Relaxed structures from a DFT study of interstitial B in Te (P3121)

They can include metastable forms and reference structures, such as a clean host or a free molecule. Learned potentials proposed many of the starting structures, and made any amorphous part.

A periodic cell (BTe54, charge +1), relaxed in r2SCAN+rVV10:
55
Lattice="-13.4167 0 0 -6.7084 -11.6192 0 -6.7084 3.8731 11.8911" pbc="T T T"
Te -5.137 -8.87 0.016
Te -9.578 -8.822 0.05
Te -13.937 -8.29 0.028
Te -7.355 -4.972 0.016
Te -9.625 -1.161 0.033
Te -0.619 -1.05 0.007
Te -5.529 -3.923 1.939
Te -7.807 0 1.901
Te -16.678 -7.789 1.971
Te -7.742 -7.73 2.01
Te -12.258 0.036 1.996
Te -3.293 0.014 1.969
Te -12.188 -7.584 2.137
Te -14.331 -3.779 2.061
Te -9.992 -3.834 2.065
Te -18.469 -6.762 3.928
Te -14.163 -6.612 3.91
Te -7.264 -2.868 3.903
Te -16.227 -2.788 3.901
Te -9.539 1.033 3.877
Te -5.061 1.029 3.918
Te -14.031 1.072 3.942
Te -9.47 -6.663 3.984
Te -11.752 -2.807 3.961
Te -18.548 -8.843 5.939
Te -12.035 -5.057 5.872
Te -20.647 -4.968 5.902
Te -5.074 -1.099 5.878
Te -9.541 -1.013 5.884
Te -22.981 -8.814 5.969
Te -14.106 -8.78 5.953
Te -16.331 -4.96 5.984
Te -14.068 -1.052 5.965
Te -7.707 0.397 7.749
Te -10.243 -4.042 7.828
Te -18.745 -3.922 7.803
Te -16.742 -7.72 7.935
Te -16.757 -0.025 7.947
Te -12.294 0.009 7.939
Te -21.248 -7.747 7.96
Te -12.278 -7.729 7.951
Te -14.489 -3.878 7.96
Te -21.025 -2.589 8.991
Te -9.456 1.21 9.765
Te -23.026 -6.763 9.917
Te -18.481 -6.67 9.892
Te -14.036 -6.681 9.893
Te -16.247 -2.858 9.916
Te -11.782 -2.904 9.883
Te -18.574 0.932 9.88
Te -14.041 1.026 9.893
B -20.757 -2.308 11.156
Te -18.723 -1.277 11.824
Te -22.624 -1.103 11.823
Te -11.782 2.804 11.864

A periodic cell (BTe54, charge -1), relaxed in r2SCAN+rVV10:
55
Lattice="-13.4167 0 0 -6.7084 -11.6192 0 -6.7084 3.8731 11.8911" pbc="T T T"
Te -18.502 -8.794 0.021
Te -14.063 -8.834 0.004
Te -9.572 -1.08 0.044
Te -9.689 -8.808 0.051
Te -11.807 -4.982 0.084
Te -3.251 0.355 1.822
Te -14.137 -3.991 1.93
Te -5.739 -4.032 1.899
Te -16.776 -7.743 2.027
Te -12.234 -7.704 2.003
Te -7.79 -7.744 2.043
Te -12.254 -0.025 2.037
Te -7.782 0.01 2.029
Te -9.9 -3.878 2.087
Te -16.523 -2.708 3.003
Te -4.966 1.146 3.84
Te -14.002 -6.643 3.947
Te -7.359 -2.913 3.935
Te -18.571 -6.841 3.997
Te -9.549 -6.729 3.994
Te -11.753 -2.833 3.989
Te -14.074 0.896 3.968
Te -9.526 1.024 3.997
B -16.27 -2.356 5.174
Te -14.337 -1.335 5.845
Te -18.196 -1.158 5.796
Te -22.98 -8.848 6.001
Te -14.01 -8.801 5.955
Te -20.772 -4.992 5.992
Te -11.814 -4.934 6.008
Te -16.255 -4.455 5.981
Te -9.583 -1.072 6.002
Te -18.523 -9.013 6.075
Te -16.665 -7.758 7.88
Te -18.882 -3.87 7.937
Te -21.165 -7.723 7.97
Te -12.227 -7.713 7.959
Te -9.959 -3.828 7.971
Te -7.593 -0.035 7.973
Te -14.463 -3.763 8.1
Te -16.518 0.069 8.075
Te -12.067 0.053 8.068
Te -18.461 -6.747 9.825
Te -22.934 -6.689 9.916
Te -13.988 -6.733 9.922
Te -20.708 -2.877 9.9
Te -16.433 -2.77 9.894
Te -11.713 -2.73 9.91
Te -13.982 0.979 9.878
Te -9.274 1.009 9.92
Te -18.378 1.077 9.931
Te -11.812 2.828 11.802
Te -14.274 -1.236 11.869
Te -22.843 -1.081 11.871
Te -20.706 2.714 11.889

A periodic cell (BTe54, atomic moments summing to 0.6 μB), relaxed in r2SCAN+rVV10:
55
Lattice="-13.4167 0 0 -6.7084 -11.6192 0 -6.7084 3.8731 11.8911" pbc="T T T"
Te -14.053 -8.835 0.011
Te -18.618 -8.997 0.081
Te -13.991 -1.183 0.059
Te -16.751 -7.755 1.888
Te -7.752 -7.655 1.882
Te -5.56 -3.758 1.943
Te -12.237 -7.719 1.969
Te -14.538 -3.959 1.993
Te -9.953 -3.769 1.976
Te -12.241 0.09 2.033
Te -7.726 0.078 1.966
Te -3.26 0.063 1.974
Te -18.596 -6.728 3.795
Te -9.529 -6.657 3.849
Te -11.802 -2.566 3.809
Te -13.996 -6.715 3.934
Te -7.327 -2.712 3.881
Te -14.056 1.081 3.932
Te -9.493 1.127 3.924
Te -5.03 1.101 3.905
Te -16.255 -2.911 3.972
Te -16.653 -5.245 5.669
Te -18.758 -8.986 5.818
Te -9.552 -8.789 5.888
Te -7.384 -4.918 5.892
Te -9.493 -0.974 5.943
Te -5.071 -1.04 5.917
Te -14.029 -8.83 5.957
Te -11.766 -4.667 6.121
Te -13.738 -1.394 6.313
B -13.032 -3.28 7.461
Te -16.87 -7.797 7.825
Te -12.237 -7.767 7.945
Te -21.193 -7.699 7.889
Te -19.006 -3.847 7.882
Te -9.659 -3.825 7.908
Te -16.67 0.02 7.895
Te -7.704 0.084 7.933
Te -12.14 0.296 7.931
Te -14.921 -4.401 7.999
Te -11.921 -2.914 9.424
Te -18.508 -6.685 9.836
Te -18.425 1.125 9.82
Te -14.025 -6.848 9.945
Te -22.931 -6.677 9.872
Te -20.704 -2.773 9.869
Te -16.394 -2.725 9.949
Te -9.439 1.14 9.906
Te -14.008 1.159 9.869
Te -16.35 -4.914 11.856
Te -9.59 -1.065 11.89
Te -18.397 -1.035 11.851
Te -14.012 -1.041 11.889
Te -16.245 2.823 11.881
Te -11.804 2.826 11.884

A periodic cell (BTe54, charge +2, atomic moments summing to 0.6 μB), relaxed in r2SCAN+rVV10:
55
Lattice="-13.4167 0 0 -6.7084 -11.6192 0 -6.7084 3.8731 11.8911" pbc="T T T"
Te -18.489 -8.859 0.043
Te -14.072 -8.903 0.013
Te -9.584 -8.823 0.008
Te -9.584 -1.076 0.044
Te -11.829 -4.984 0.064
Te -14.197 -3.929 1.786
Te -5.739 -4.004 1.928
Te -3.229 0.252 1.859
Te -16.742 -7.759 2.024
Te -12.244 -7.805 2.01
Te -7.774 -7.77 2.014
Te -12.248 -0.026 2.027
Te -7.813 -0.016 2.021
Te -9.995 -3.897 2.053
Te -16.449 -2.557 3.141
Te -14.065 0.967 3.945
Te -4.994 1.169 3.89
Te -18.507 -6.761 3.983
Te -13.973 -6.748 3.967
Te -9.539 -6.718 3.958
Te -11.774 -2.889 3.988
Te -7.324 -2.907 3.971
Te -9.572 1.022 3.961
B -16.227 -2.209 5.314
Te -13.988 -8.865 5.94
Te -14.171 -1.212 5.915
Te -18.121 -1.069 5.949
Te -18.539 -8.888 5.98
Te -22.943 -8.812 5.974
Te -20.789 -5.027 5.979
Te -11.787 -4.982 6.017
Te -16.162 -4.369 5.987
Te -9.598 -1.107 5.97
Te -12.184 -7.774 7.936
Te -16.733 -7.742 7.864
Te -18.946 -3.95 7.931
Te -7.799 -0.057 7.9
Te -21.164 -7.745 7.967
Te -9.955 -3.893 7.972
Te -14.349 -3.75 8.082
Te -12.179 0.039 8.098
Te -16.536 0.097 8.086
Te -18.469 -6.732 9.845
Te -9.549 1.012 9.85
Te -22.96 -6.709 9.903
Te -13.97 -6.716 9.864
Te -20.707 -2.935 9.909
Te -16.313 -2.791 9.88
Te -18.476 1.078 9.887
Te -11.704 -2.846 9.958
Te -13.969 1.05 9.966
Te -20.689 2.798 11.828
Te -11.804 2.805 11.836
Te -14.212 -1.205 11.887
Te -22.876 -1.107 11.87

A periodic cell (BTe117, charge -2, atomic moments summing to 0.6 μB), relaxed in r2SCAN+rVV10:
118
Lattice="11.1806 11.6192 5.9455 -11.1806 11.6192 -5.9455 -6.7084 11.6192 11.8911" pbc="T T T"
Te -9.985 11.534 -3.94
Te -7.292 13.115 -2.649
Te -5.258 8.887 -1.856
Te -9.843 16.662 -1.797
Te -4.759 16.564 -1.731
Te -5.11 6.711 0.04
Te -0.618 6.738 0.038
Te -2.85 10.543 0.008
Te -7.32 10.661 -0.038
Te -0.612 14.429 -0.004
Te -9.518 14.5 0.025
Te -7.235 18.395 0.001
Te -0.652 22.135 0.037
Te -5.02 14.386 0.115
Te -2.731 18.238 0.067
Te -11.939 18.417 0.066
Te -5.555 11.595 1.949
Te -1.019 3.889 1.986
Te -3.327 7.761 1.998
Te 1.085 7.857 2.025
Te -1.071 11.618 1.985
Te 3.442 11.631 1.958
Te -12.216 15.532 1.982
Te -7.757 15.528 2.015
Te 1.172 15.47 1.966
Te -5.456 19.346 2.006
Te 3.387 19.332 2.026
Te -14.538 19.367 2.007
Te -10.039 19.362 1.99
Te -3.276 23.255 2.015
Te -3.246 15.454 2.081
Te -0.971 19.422 2.056
Te 3.51 4.941 2.388
Te -2.841 4.942 3.939
Te -0.594 16.563 3.943
Te -5.11 8.806 3.958
Te -0.705 8.889 3.991
Te 3.938 8.858 3.952
Te -7.302 12.645 3.968
Te -2.861 12.655 3.977
Te 1.648 12.655 3.951
Te 6.106 12.664 3.972
Te 3.857 16.519 3.974
Te -9.542 16.555 4.003
Te -11.804 20.416 3.971
Te -7.266 20.36 3.989
Te 1.694 20.44 4.043
Te -2.81 20.451 3.976
Te -5.088 24.301 3.981
Te -0.542 24.288 3.967
Te -5.029 16.518 4.061
Te 1.667 10.58 5.939
Te -0.625 14.445 5.921
Te -14.059 22.047 5.922
Te -7.326 26.062 5.925
Te -2.803 26.108 5.928
Te -2.876 10.588 5.972
Te 6.108 10.605 5.983
Te -5.03 14.435 6.035
Te 3.877 14.422 5.951
Te -9.507 14.474 5.983
Te 8.365 14.48 5.961
Te -11.798 18.338 5.994
Te -7.257 18.311 6.017
Te 1.68 18.283 5.996
Te -2.756 18.398 5.971
Te -9.502 22.118 5.958
Te -5.045 22.24 5.981
Te -0.539 22.206 5.989
B -14.179 26.153 7.445
Te -1.05 11.584 7.921
Te 3.417 11.604 7.937
Te 5.65 15.444 7.923
Te 1.139 15.479 7.895
Te -0.94 19.516 7.877
Te -12.247 23.023 7.871
Te -7.753 23.208 7.932
Te 1.359 23.202 7.896
Te -3.253 23.368 7.908
Te -5.529 27.105 7.891
Te -5.58 11.601 7.972
Te -7.739 15.503 7.977
Te -3.184 15.479 8.017
Te -5.481 19.34 7.993
Te 3.461 19.253 7.969
Te -10.101 19.394 8.002
Te -10.071 27.043 8.047
Te -0.61 16.652 9.747
Te -2.749 20.56 9.801
Te -7.384 12.622 9.94
Te -2.866 12.581 9.927
Te 1.605 12.597 9.932
Te 3.843 16.536 9.88
Te -9.558 16.57 9.92
Te -7.304 20.402 9.922
Te 1.67 20.358 9.904
Te -9.566 24.223 9.907
Te -5.059 24.332 9.884
Te -0.474 24.305 9.873
Te -7.292 28.124 9.87
Te -2.844 28.162 9.904
Te -5.16 31.993 9.932
Te -4.887 16.329 10.112
Te -2.808 18.54 11.828
Te 1.573 18.254 11.867
Te 6.063 18.323 11.889
Te -5.069 22.239 11.875
Te -0.555 22.249 11.873
Te 3.848 22.182 11.903
Te -2.826 26.077 11.885
Te -5.111 29.908 11.921
Te -4.789 14.121 12.038
Te -1.029 14.562 12.2
Te -0.976 19.52 13.83
Te 3.377 19.305 13.86
Te 1.215 23.226 13.91
Te -1.058 27.103 13.878
Te 1.654 20.322 15.887

A periodic cell (BTe117, charge +3), relaxed in r2SCAN+rVV10:
118
Lattice="11.1806 11.6192 5.9455 -11.1806 11.6192 -5.9455 -6.7084 11.6192 11.8911" pbc="T T T"
Te -10.023 11.65 -3.987
Te -5.105 8.79 -1.976
Te -7.342 12.663 -1.992
Te -9.592 16.512 -2.003
Te -5.077 16.552 -1.975
Te -7.426 18.278 -0.055
Te -2.677 18.348 -0.116
Te -0.575 22.294 -0.09
Te -5.076 6.726 -0.006
Te -0.601 6.746 0.008
Te -7.329 10.61 -0.014
Te -2.873 10.636 0.022
Te -0.591 14.449 -0.02
Te -9.546 14.485 0.022
Te -5.061 14.476 -0.01
Te -11.805 18.364 0.009
Te -0.644 19.338 1.597
Te -3.28 23.363 1.844
Te -5.494 11.599 1.921
Te -5.678 19.346 1.884
Te -1.013 3.908 1.975
Te 3.398 3.887 1.966
Te -3.287 7.764 1.976
Te 1.168 7.771 1.995
Te 3.407 11.645 2.004
Te -1.07 11.651 2.003
Te -12.141 15.545 1.98
Te -3.281 15.514 1.97
Te 1.186 15.475 1.987
Te -7.741 15.552 1.975
Te -14.457 19.367 1.979
Te -10.014 19.382 1.997
Te 3.5 19.408 2.055
Te -2.914 20.779 3.177
Te -7.348 12.639 3.925
Te -5.046 16.565 3.941
Te -0.648 24.283 3.935
Te -2.809 4.955 3.951
Te -5.072 8.771 3.965
Te -0.619 8.811 3.974
Te 3.851 8.806 3.96
Te -2.865 12.67 3.97
Te 1.609 12.651 3.982
Te 6.105 12.685 3.951
Te -0.581 16.525 3.951
Te 3.871 16.503 3.988
Te -9.513 16.58 3.975
Te -11.789 20.427 3.973
Te -7.294 20.443 3.951
Te 1.645 20.391 3.975
Te -5.013 24.425 3.951
B -2.729 21.262 5.334
Te 6.029 10.567 5.847
Te -2.854 10.606 5.944
Te 3.838 14.427 5.944
Te -5.065 14.541 5.915
Te -0.612 14.495 5.935
Te 8.387 14.548 5.919
Te -14.036 22.244 5.927
Te -9.547 22.227 5.945
Te -0.694 22.207 5.908
Te -7.246 26.035 5.939
Te -2.753 26.166 5.948
Te 1.612 10.576 5.955
Te -9.507 14.531 5.965
Te 1.638 18.337 5.96
Te -11.788 18.358 5.955
Te -7.263 18.409 5.951
Te -2.766 19.063 5.955
Te -4.647 22.341 6.001
Te -1.07 11.639 7.92
Te 3.389 11.636 7.926
Te -5.534 11.653 7.921
Te 1.179 15.504 7.927
Te 5.651 15.451 7.927
Te -7.712 15.585 7.939
Te -3.265 15.567 7.891
Te 3.445 19.347 7.928
Te -9.988 19.379 7.94
Te -5.503 19.452 7.949
Te -7.809 23.246 7.945
Te -12.265 23.264 7.917
Te -10.019 27.123 7.931
Te -5.441 27.085 7.903
Te -0.893 19.511 8.066
Te -3.033 23.43 8.138
Te 1.425 23.374 8.228
Te -2.867 12.68 9.892
Te 1.618 12.667 9.901
Te -7.322 12.77 9.87
Te -0.613 16.533 9.903
Te 3.885 16.493 9.914
Te -9.541 16.631 9.85
Te -5.038 16.583 9.877
Te -7.316 20.422 9.939
Te 1.672 20.356 9.95
Te -9.577 24.313 9.926
Te -7.251 28.107 9.865
Te -2.797 28.124 9.916
Te -5.067 32.052 9.875
Te -2.778 20.444 9.997
Te -5.037 24.3 9.964
Te -0.499 24.319 10.054
Te -5.081 14.507 11.851
Te -0.624 14.472 11.881
Te -2.845 18.343 11.905
Te 1.644 18.27 11.889
Te 6.133 18.326 11.881
Te -5.081 22.216 11.92
Te 3.86 22.177 11.905
Te -2.836 26.074 11.916
Te -5.025 29.943 11.898
Te -0.589 22.186 11.974
Te 3.477 19.359 13.819
Te -1.058 19.377 13.885
Te 1.208 23.286 13.903
Te -1.036 27.118 13.897
Te 1.686 20.406 15.769

A periodic cell (BTe117, charge +1), relaxed in r2SCAN+rVV10:
118
Lattice="11.1806 11.6192 5.9455 -11.1806 11.6192 -5.9455 -6.7084 11.6192 11.8911" pbc="T T T"
Te -10.011 11.571 -3.99
Te -5.136 8.669 -2.362
Te -7.311 12.686 -1.959
Te -9.568 16.527 -2.002
Te -5.128 16.517 -2.032
Te -5.185 6.572 -0.037
Te -0.631 6.681 0.003
Te -7.279 10.609 -0.011
Te -2.835 10.692 -0.03
Te -0.648 14.44 -0.011
Te -9.569 14.464 -0.019
Te -5.118 14.469 -0.019
Te -11.814 18.334 0.002
Te -7.351 18.311 -0.006
Te -2.934 18.311 -0.031
Te -0.626 22.161 -0.007
Te 3.378 3.868 1.948
Te -3.42 7.703 1.883
Te -1.051 3.861 1.962
Te 1.137 7.749 1.976
Te -5.526 11.631 1.983
Te -1.071 11.633 1.995
Te 3.429 11.605 2.007
Te 1.116 15.417 1.988
Te -12.226 15.496 1.988
Te -7.772 15.474 1.96
Te -3.31 15.49 1.956
Te -1.156 19.331 1.961
Te -14.502 19.35 1.959
Te -10.085 19.39 2.006
Te -5.576 19.356 1.977
Te -3.319 23.232 1.956
Te 2.976 18.75 2.131
Te -2.828 4.925 3.94
Te -5.113 8.767 3.933
Te -5.084 16.508 3.939
Te -5.082 24.281 3.941
Te -0.582 24.274 3.909
Te -0.654 8.765 3.96
Te 3.836 8.754 3.96
Te -7.31 12.608 3.995
Te 1.623 12.585 4
Te 6.099 12.606 3.957
Te -2.863 12.655 3.987
Te -9.531 16.468 3.971
Te -0.637 16.474 3.967
Te -7.341 20.422 3.957
Te -2.875 20.388 3.961
Te 1.513 20.432 4.045
Te -11.834 20.574 3.963
Te 3.827 16.3 4.067
Te 6.087 10.539 5.934
Te 8.327 14.416 5.944
Te -5.062 14.483 5.948
Te -5.086 22.226 5.94
Te -0.543 22.183 5.897
Te -7.317 26.102 5.926
Te -2.829 26.095 5.937
Te 1.59 10.511 5.977
Te -7.256 10.582 5.981
Te -2.87 10.596 5.965
Te -9.555 14.432 5.963
Te -0.625 14.425 5.96
Te -7.302 18.337 5.955
Te -2.879 18.319 5.963
Te 1.558 18.338 5.989
Te -9.512 22.274 5.952
Te 3.907 14.289 6.057
Te -11.762 18.566 6.118
Te -13.707 21.751 6.439
B -13.043 19.877 7.58
Te -10.139 27.071 7.843
Te -7.75 15.458 7.936
Te 1.161 15.488 7.911
Te 5.677 15.5 7.934
Te -3.283 15.562 7.903
Te -9.62 19.393 7.907
Te -5.487 19.387 7.935
Te -1.075 19.396 7.927
Te 3.39 19.352 7.923
Te 1.234 23.235 7.916
Te -7.707 23.291 7.912
Te -3.297 23.258 7.911
Te -5.515 27.112 7.897
Te 3.384 11.524 7.954
Te -5.435 11.65 7.993
Te -1.149 11.631 8.019
Te -12.103 23.425 8.009
Te -7.384 28.141 9.838
Te -7.303 12.613 9.92
Te 1.613 12.67 9.904
Te -9.546 16.47 9.922
Te -5.08 16.524 9.879
Te -0.655 16.508 9.872
Te 3.852 16.54 9.894
Te -7.32 20.393 9.923
Te -2.867 20.4 9.906
Te 1.619 20.382 9.904
Te -0.585 24.242 9.881
Te -5.064 24.274 9.915
Te -9.487 24.382 9.896
Te -2.841 28.121 9.908
Te -5.118 31.971 9.869
Te -2.945 12.621 10.003
Te -5.389 29.765 11.609
Te -0.813 14.35 11.74
Te -5.09 14.428 11.847
Te -2.872 18.315 11.876
Te 1.571 18.288 11.857
Te 6.089 18.322 11.858
Te -5.07 22.24 11.912
Te -0.607 22.199 11.874
Te -2.838 26.066 11.889
Te 3.366 19.337 13.838
Te -1.092 19.355 13.857
Te 1.187 23.215 13.851
Te -1.079 27.067 13.902
Te 1.592 20.378 15.828

A periodic cell (BTe117, charge -1), relaxed in r2SCAN+rVV10:
118
Lattice="11.1806 11.6192 5.9455 -11.1806 11.6192 -5.9455 -6.7084 11.6192 11.8911" pbc="T T T"
Te -9.979 11.558 -3.963
Te -7.221 13.238 -2.765
Te -5.245 8.906 -1.862
Te -9.844 16.667 -1.81
Te -4.744 16.577 -1.747
Te -7.308 10.773 -0.101
Te -0.633 6.743 0.03
Te -5.133 6.754 0.02
Te -2.863 10.57 -0.001
Te -0.61 14.439 -0.008
Te -9.512 14.528 -0.002
Te -7.258 18.411 -0.005
Te -0.655 22.148 0.04
Te -5.014 14.408 0.092
Te -2.735 18.274 0.069
Te -11.929 18.408 0.052
Te -5.565 11.639 1.925
Te -1.05 3.868 1.984
Te -3.345 7.778 1.991
Te 1.065 7.874 2.014
Te -1.073 11.632 1.978
Te 3.415 11.649 1.951
Te -12.225 15.541 1.978
Te 1.163 15.485 1.979
Te -7.772 15.55 2.003
Te -14.534 19.387 1.999
Te -10.031 19.362 1.985
Te -5.471 19.35 1.994
Te 3.409 19.36 2.021
Te -3.295 23.245 2.011
Te -3.253 15.468 2.069
Te -0.98 19.413 2.082
Te 3.547 5.005 2.379
Te -2.859 4.924 3.942
Te -5.124 8.827 3.954
Te -0.713 8.87 3.999
Te 3.919 8.864 3.964
Te 1.63 12.647 3.96
Te -7.318 12.665 3.959
Te -2.856 12.657 3.973
Te 6.071 12.666 3.98
Te -5.057 16.517 4.032
Te -0.604 16.53 3.982
Te 3.835 16.522 3.982
Te -9.557 16.551 3.998
Te -7.274 20.344 3.99
Te -11.793 20.39 3.97
Te -2.822 20.396 4.012
Te 1.695 20.434 4.027
Te -9.565 24.171 4.004
Te -5.089 24.291 3.979
Te -0.548 24.259 3.966
Te 1.644 10.59 5.941
Te -14.043 22.089 5.89
Te -7.326 26.09 5.924
Te -2.821 26.112 5.931
Te -2.889 10.605 5.953
Te 6.088 10.616 5.974
Te -5.09 14.442 5.996
Te -9.548 14.483 5.973
Te -0.643 14.454 5.975
Te 3.814 14.465 5.966
Te 8.332 14.471 5.956
Te -11.795 18.349 5.992
Te -7.283 18.309 5.998
Te -2.808 18.328 5.981
Te 1.673 18.321 5.988
Te -9.484 22.088 5.963
Te -5.052 22.247 5.967
Te -0.518 22.231 5.964
B -14.124 26.276 7.316
Te -12.195 23.11 7.793
Te -1.06 11.583 7.905
Te 3.411 11.611 7.932
Te 5.615 15.478 7.924
Te -0.985 19.373 7.936
Te -7.742 23.21 7.937
Te 1.354 23.22 7.875
Te -3.264 23.369 7.895
Te -5.515 27.125 7.881
Te -5.605 11.623 7.964
Te -7.78 15.502 7.978
Te -3.29 15.465 7.977
Te 1.025 15.511 8.023
Te -5.508 19.34 7.981
Te 3.447 19.313 7.961
Te -10.094 19.4 8.005
Te -9.97 27.137 8.065
Te -2.768 20.551 9.799
Te -2.872 12.584 9.892
Te -9.572 16.554 9.935
Te 3.833 16.552 9.897
Te -0.77 16.674 9.949
Te -7.318 20.392 9.925
Te 1.656 20.373 9.911
Te -9.552 24.23 9.903
Te -5.063 24.332 9.878
Te -0.489 24.304 9.865
Te -7.286 28.12 9.877
Te -2.841 28.153 9.906
Te -5.145 31.996 9.941
Te -7.401 12.614 9.951
Te -4.966 16.369 10.08
Te 1.604 18.338 11.906
Te 6.068 18.359 11.874
Te -2.861 18.582 11.871
Te 3.823 22.225 11.887
Te -5.082 22.252 11.853
Te -0.593 22.275 11.861
Te -2.833 26.091 11.885
Te -5.098 29.929 11.923
Te -4.768 14.216 11.986
Te -0.911 14.596 12.089
Te 3.407 19.37 13.879
Te -0.975 19.568 13.851
Te 1.171 23.259 13.904
Te -1.076 27.114 13.887
Te 1.65 20.351 15.898

A periodic cell (BTe117, charge -3), relaxed in r2SCAN+rVV10:
118
Lattice="11.1806 11.6192 5.9455 -11.1806 11.6192 -5.9455 -6.7084 11.6192 11.8911" pbc="T T T"
B -10.713 12.203 -4.168
Te -7.953 15.334 -3.918
Te -9.103 10.878 -3.489
Te -5.035 8.764 -1.959
Te -5.152 16.505 -2.035
Te -6.999 12.768 -1.9
Te -9.625 16.501 -1.947
Te -5.122 14.381 -0.111
Te -5.082 6.696 0.008
Te -0.6 6.701 -0.042
Te -7.229 10.614 0.015
Te -2.801 10.606 0.023
Te -9.629 14.41 -0.019
Te -0.596 14.446 0.044
Te -11.816 18.348 0.03
Te -7.296 18.275 -0.019
Te -2.853 18.283 0.04
Te -0.618 22.518 0.216
Te -7.794 15.411 1.95
Te -1.148 3.979 1.964
Te 1.166 7.725 1.957
Te -3.29 7.761 1.982
Te -5.511 11.629 2.017
Te -1.028 11.637 2.003
Te 3.445 11.57 1.984
Te -12.291 15.507 1.987
Te -9.984 19.312 1.974
Te -5.518 19.326 1.95
Te -1.051 19.276 2.027
Te -3.292 23.274 1.98
Te 1.231 15.432 2.052
Te -3.242 15.483 2.064
Te 3.361 19.126 2.133
Te -14.528 19.42 2.097
Te -0.721 24.519 3.594
Te 3.866 8.685 3.919
Te -7.328 20.395 3.949
Te -2.933 4.982 4.014
Te -5.061 8.8 3.98
Te -0.596 8.772 3.96
Te -7.351 12.624 3.976
Te 1.681 12.589 3.99
Te 6.087 12.614 3.981
Te -2.83 12.708 3.954
Te -9.532 16.506 3.95
Te -5.081 16.474 3.956
Te 3.87 16.478 4.016
Te -2.851 20.318 3.966
Te -11.769 20.485 4.02
Te -5.114 24.263 3.994
Te -0.494 16.443 4.068
Te 1.504 20.161 4.12
Te -0.621 22.341 5.701
Te -2.848 10.589 5.93
Te 8.278 14.497 5.913
Te -7.303 18.35 5.945
Te -13.695 22.229 5.894
Te 1.683 10.495 5.965
Te 6.094 10.534 5.957
Te -0.549 14.312 6.007
Te -5.089 14.435 5.956
Te 3.921 14.38 5.997
Te -9.494 14.482 5.958
Te -2.855 18.245 5.951
Te -11.777 18.369 5.975
Te -9.421 22.17 5.982
Te -5.09 22.174 5.953
Te -7.317 26.126 5.983
Te -2.927 26.141 5.97
Te 1.584 17.957 6.066
Te 1.109 23.212 7.802
Te 3.458 11.548 7.942
Te -0.99 11.55 7.871
Te -7.664 15.55 7.948
Te -9.977 19.341 7.941
Te -1.034 19.289 7.877
Te 3.368 19.298 7.899
Te -5.514 19.415 7.889
Te -3.252 23.207 7.901
Te -11.888 23.277 7.912
Te -10.009 27.124 7.933
Te -5.622 11.616 7.993
Te 1.218 15.238 8.031
Te -3.316 15.452 7.964
Te 5.655 15.496 7.971
Te -7.646 23.266 7.956
Te -5.535 27.146 7.967
Te -2.728 12.625 9.863
Te 1.661 12.628 9.908
Te -7.456 12.72 9.905
Te -5.073 16.393 9.929
Te -0.59 16.447 9.915
Te -9.526 16.559 9.876
Te 3.867 16.552 9.942
Te -2.83 20.305 9.85
Te -7.272 20.421 9.86
Te 1.636 20.365 9.884
Te -5.011 24.242 9.914
Te -0.602 24.221 9.869
Te -9.46 24.301 9.938
Te -7.344 28.138 9.959
Te -2.851 28.14 9.953
Te -5.106 32.012 10.075
Te -2.962 18.179 11.759
Te -0.583 14.418 11.903
Te 1.637 18.336 11.902
Te -5.054 22.173 11.886
Te -0.616 22.165 11.872
Te 3.85 22.185 11.91
Te -2.804 26.055 11.911
Te 6.108 18.391 11.951
Te -5.099 29.863 11.974
Te -5.366 13.9 12.365
Te -1.128 19.267 13.791
Te 3.378 19.363 13.925
Te 1.154 23.197 13.878
Te -1.029 27.105 13.885
Te 1.593 20.351 15.912
